Relaxed structures: Ti2TaW2Mo4

Films of Ti2TaW2Mo4 were cut with (001) or (100) faces. Each has the bulk's composition, and bare surfaces. Indices refer to the conventional cell of the ordered crystal (C2/m). The in-plane lattice was held at the bulk's, and all atoms relaxed.

The (100) surface of Ti2TaW2Mo4 (C2/m), 12.7 Å film, relaxed in r2SCAN:
18
Lattice="3.1631 0 0 0 7.105 0 0 0 24.9339" pbc="T T F"
Mo 1.582 3.737 6.605
W 0 5.612 7.077
Ti 1.582 0.692 7.873
Mo 0 2.883 8.499
Ta 1.582 4.987 9.305
Mo 0 7.102 9.986
Ti 1.582 2.113 10.642
W 0 4.282 11.482
Mo 1.582 6.435 12.087
Mo 0 1.397 12.847
W 1.582 3.55 13.452
Ti 0 5.719 14.291
Mo 1.582 0.73 14.948
Ta 0 2.845 15.629
Mo 1.582 4.949 16.435
Ti 0 0.035 17.061
W 1.582 2.22 17.857
Mo 0 4.095 18.329

The (100) surface of Ti2TaW2Mo4 (C2/m), 12.7 Å film, relaxed in PBEsol:
18
Lattice="3.1425 0 0 0 7.0492 0 0 0 24.9339" pbc="T T F"
Mo 1.571 3.684 6.659
W 0 5.573 7.126
Ti 1.571 0.681 7.888
Mo 0 2.845 8.541
Ta 1.571 4.953 9.325
Mo 0 0.004 10
Ti 1.571 2.094 10.66
W 0 4.244 11.482
Mo 1.571 6.384 12.094
Mo 0 1.387 12.839
W 1.571 3.526 13.452
Ti 0 5.677 14.274
Mo 1.571 0.717 14.934
Ta 0 2.818 15.609
Mo 1.571 4.925 16.393
Ti 0 0.04 17.046
W 1.571 2.198 17.808
Mo 0 4.086 18.274
